Relaxed structures: YScInN3

In YScInN3, one N atom in 15 (site 2 of 3) was replaced by C, O or S. All runs used one cell of 30 atoms, in which the atoms and the lattice relaxed.

C substituting for N (site 2 of 3) in YScInN3 (Imm2), 1 in 15, relaxed in PBEsol (VASP):
30
Lattice="4.9863 2.3602 -4.9054 4.9863 2.3602 4.9054 6.647 -4.7173 0" pbc="T T T"
Y 6.648 0.001 -3.292
Y 9.966 -0.007 -3.289
N 6.623 2.359 -3.174
N 9.971 -2.357 -3.097
Sc 8.314 -2.353 -1.645
N 4.988 0.014 -1.636
N 8.307 -0.012 -1.636
N 11.609 -0.003 -1.632
Sc 8.319 2.344 -1.635
Sc 4.982 2.355 -1.645
N 9.971 -2.357 -0.072
N 6.658 -2.322 -0.081
N 6.637 2.324 -0.081
N 9.981 2.321 -0.086
In 3.329 0.01 -0.018
In 6.648 0.001 -0.025
In 9.967 -0.007 -0.018
In 13.281 0.003 -0.046
Y 8.294 -2.355 1.618
Y 5.001 2.358 1.618
Y 8.316 2.369 1.616
N 11.659 0.004 1.732
N 4.984 -0.005 1.758
N 8.311 0.007 1.758
C 9.971 -2.357 3.331
Sc 6.648 0.001 3.266
Sc 9.963 0.019 3.271
N 6.673 2.365 3.274
N 8.301 0.041 4.819
In 5.001 2.36 4.859

O substituting for N (site 2 of 3) in YScInN3 (Imm2), 1 in 15, relaxed in PBEsol (VASP):
30
Lattice="4.9484 2.3452 -4.9279 4.9484 2.3452 4.9279 6.5978 -4.6903 0" pbc="T T T"
In 5.002 2.342 -4.883
Y 6.598 0 -3.313
Y 9.9 -0.007 -3.314
N 9.897 -2.345 -3.203
N 6.615 2.347 -3.165
Sc 8.241 -2.357 -1.635
Sc 11.553 -2.333 -1.635
N 4.95 -0.02 -1.623
N 8.245 0.02 -1.623
N 11.567 -0.001 -1.622
Sc 8.25 2.278 -1.642
N 6.597 -2.374 -0.09
N 9.897 -2.345 -0.086
N 6.598 2.374 -0.09
N 9.885 2.38 -0.099
In 3.306 0.002 -0.025
In 6.598 0 -0.016
In 9.89 -0.002 -0.025
In 13.142 0.003 0.045
Y 8.242 -2.339 1.61
Y 4.953 2.339 1.61
Y 8.244 2.352 1.613
N 4.941 -0.001 1.746
N 8.255 0.001 1.746
N 11.529 -0.001 1.763
O 9.897 -2.345 3.252
Sc 6.598 0 3.281
Sc 9.894 0.068 3.286
N 6.577 2.346 3.306
N 8.259 -0.035 4.829

S substituting for N (site 2 of 3) in YScInN3 (Imm2), 1 in 15, relaxed in PBEsol (VASP):
30
Lattice="5.0101 2.3606 -4.9819 5.0101 2.3606 4.9819 6.6852 -4.7319 0" pbc="T T T"
In 5.218 2.331 -4.869
Y 6.682 -0.004 -3.356
Y 10.018 -0.042 -3.377
N 10.025 -2.37 -3.164
N 6.701 2.365 -3.195
Sc 8.366 -2.401 -1.668
Sc 11.683 -2.339 -1.668
N 5.019 0.008 -1.662
N 8.345 -0.017 -1.662
N 11.682 -0.013 -1.655
Sc 8.369 2.168 -1.677
N 10.025 -2.37 -0.078
N 6.677 -2.349 -0.101
N 6.687 2.34 -0.101
N 10.039 2.336 -0.093
In 3.376 0.011 -0.035
In 6.682 -0.004 -0.021
In 9.989 -0.019 -0.035
In 13.156 0.021 0.113
Y 8.274 -2.329 1.541
Y 5.09 2.321 1.541
Y 8.357 2.394 1.605
N 5.002 -0.019 1.761
N 8.362 0.01 1.761
N 11.673 -0.013 1.787
Sc 6.682 -0.004 3.316
Sc 10.006 0.185 3.304
N 6.693 2.365 3.327
S 10.025 -2.37 3.472
N 8.335 0.016 4.889
